Relaxed structures: Pt3PdGeSi3

In Pt3PdGeSi3, one Si atom in 12 (next to 1 Pd, 5 Pt and 2 Si) was replaced by Al, As or Sb. All runs used one cell of 32 atoms, in which the atoms and the lattice relaxed.

Al substituting for Si (next to 1 Pd, 5 Pt and 2 Si) in Pt3PdGeSi3 (Pm), 1 in 12, relaxed in PBEsol:
32
Lattice="0 5.9917 -5.6061 0 6.013 5.5941 7.2093 0.0107 5.6001" pbc="T T T"
Pd 0 4.121 -2.856
Al 0 6.511 -1.806
Si 3.599 6.484 -1.784
Ge 1.783 3.538 -1.019
Pt 3.613 4.89 0.044
Pt 1.823 7.139 0.016
Pt 5.413 7.145 -0.013
Pt 0 10.884 0.019
Pt 0 4.87 0.096
Si 0 2.483 1.042
Si 3.605 2.515 0.993
Si 0 8.47 0.985
Si 3.604 8.518 0.987
Si 1.804 5.496 1.774
Si 5.425 5.521 1.776
Si 1.785 11.523 1.77
Pt 1.877 1.839 2.745
Pt 5.332 7.842 2.739
Pt 5.402 1.803 2.784
Pd 0 4.158 2.803
Pd 3.622 4.181 2.776
Pt 1.807 7.806 2.778
Pd 3.587 10.183 2.77
Si 0 6.505 3.815
Si 3.611 6.494 3.816
Ge 1.808 3.51 4.583
Ge 5.427 3.548 4.581
Ge 5.401 9.512 4.577
Pt 3.596 4.901 5.644
Pt 1.796 7.155 5.587
Pt 5.387 7.15 5.616
Si 5.405 5.507 7.374

As substituting for Si (next to 1 Pd, 5 Pt and 2 Si) in Pt3PdGeSi3 (Pm), 1 in 12, relaxed in PBEsol:
32
Lattice="0 5.9942 -5.6422 0 6.0118 5.6264 7.2247 0.0088 5.6343" pbc="T T T"
Pd 0 4.123 -2.903
As 0 6.48 -1.816
Si 3.619 6.493 -1.792
Ge 1.787 3.529 -1.022
Pt 3.617 4.883 0.043
Pt 1.852 7.152 0.035
Pt 5.432 7.151 -0.019
Pt 0 10.889 0.013
Pt 0 4.861 0.119
Si 0 2.499 1.038
Si 3.605 2.508 1.022
Si 0 8.476 0.991
Si 3.62 8.511 1.014
Si 5.409 5.502 1.738
Si 1.815 11.505 1.73
Si 1.824 5.501 1.805
Pt 1.913 1.854 2.731
Pt 5.312 7.857 2.723
Pt 5.435 1.803 2.811
Pd 0 4.157 2.818
Pd 3.648 4.188 2.8
Pt 1.789 7.806 2.803
Pd 3.577 10.191 2.792
Si 0 6.492 3.832
Si 3.606 6.502 3.842
Ge 1.813 3.513 4.601
Ge 5.438 3.538 4.612
Ge 5.411 9.516 4.593
Pt 1.792 7.159 5.616
Pt 3.608 4.892 5.678
Pt 5.373 7.161 5.669
Si 5.401 5.51 7.439

Sb substituting for Si (next to 1 Pd, 5 Pt and 2 Si) in Pt3PdGeSi3 (Pm), 1 in 12, relaxed in PBEsol:
32
Lattice="0 6.0061 -5.7096 0 6.0117 5.681 7.2342 0.0028 5.6953" pbc="T T T"
Pd 0 4.115 -3.006
Sb 0 6.509 -1.827
Si 3.63 6.506 -1.814
Ge 1.761 3.542 -1.04
Pt 3.608 4.892 0.031
Pt 5.442 7.157 -0.034
Pt 0 10.88 -0.032
Pt 1.875 7.165 0.086
Pt 0 4.823 0.216
Si 3.602 2.54 1.004
Si 0 8.467 0.985
Si 3.632 8.549 0.99
Si 0 2.492 1.058
Si 5.407 5.492 1.698
Si 1.828 11.501 1.683
Si 1.836 5.501 1.852
Pt 1.966 1.874 2.72
Pt 5.268 7.883 2.705
Pd 3.676 4.196 2.818
Pd 3.558 10.205 2.804
Pt 5.459 1.797 2.867
Pd 0 4.151 2.88
Pt 1.775 7.806 2.853
Si 0 6.494 3.88
Si 3.604 6.509 3.882
Ge 1.843 3.499 4.634
Ge 5.391 9.508 4.619
Ge 5.473 3.545 4.655
Pt 3.626 4.895 5.726
Pt 1.793 7.16 5.661
Pt 5.359 7.168 5.782
Si 5.398 5.503 7.547
